Relaxed structures: Ta2O5

In Ta2O5, a fraction x of the Ta atoms was replaced by Nb. Every composition used one cell of 14 atoms with 4 of these sites, and the atoms and the lattice relaxed.

Ta3NbO10 (Cm), relaxed in PBEsol:
{"group": "Cm", "cell": {"a": 7.676, "b": 7.716, "c": 6.786, "beta": 106.49}, "sites": [["Nb", "2a", 0.0725, 0, 0.7871], ["O", "2a", 0, 0, 0.4988], ["O", "2a", 0.0014, 0.5, 0.5009], ["O", "2a", 0.157, 0.5, 0.1286], ["O", "2a", 0.1586, 0, 0.1325], ["O", "2a", 0.3423, 0.5, 0.8708], ["O", "2a", 0.3425, 0, 0.8705], ["O", "4b", 0.074, 0.2488, 0.8007], ["O", "4b", 0.4257, 0.25, 0.2029], ["Ta", "2a", 0.0729, 0.5, 0.7922], ["Ta", "2a", 0.4264, 0, 0.2074], ["Ta", "2a", 0.4272, 0.5, 0.204]]}

TaNbO5 (C2/m), relaxed in PBEsol:
{"group": "C2/m", "cell": {"a": 7.672, "b": 7.713, "c": 6.799, "beta": 106.74}, "sites": [["Nb", "4i", 0.1771, 0.5, 0.2126], ["O", "4i", 0.0907, 0.5, 0.8675], ["O", "4i", 0.0923, 0, 0.8719], ["O", "4i", 0.2485, 0, 0.4977], ["O", "8j", 0.1782, 0.2512, 0.2007], ["Ta", "4i", 0.1775, 0, 0.204]]}

TaNb3O10 (Cm), unstable to distortion according to a learned potential, relaxed in PBEsol:
{"group": "Cm", "cell": {"a": 7.664, "b": 7.71, "c": 6.795, "beta": 106.53}, "sites": [["Nb", "2a", 0.0723, 0, 0.7902], ["Nb", "2a", 0.0734, 0.5, 0.7871], ["Nb", "2a", 0.4273, 0.5, 0.2081], ["O", "2a", 0.0007, 0.5, 0.4985], ["O", "2a", 0.0023, 0, 0.5009], ["O", "2a", 0.1578, 0, 0.1307], ["O", "2a", 0.1582, 0.5, 0.1312], ["O", "2a", 0.3413, 0.5, 0.868], ["O", "2a", 0.3427, 0, 0.872], ["O", "4b", 0.0728, 0.2501, 0.802], ["O", "4b", 0.426, 0.2511, 0.2032], ["Ta", "2a", 0.4266, 0, 0.203]]}
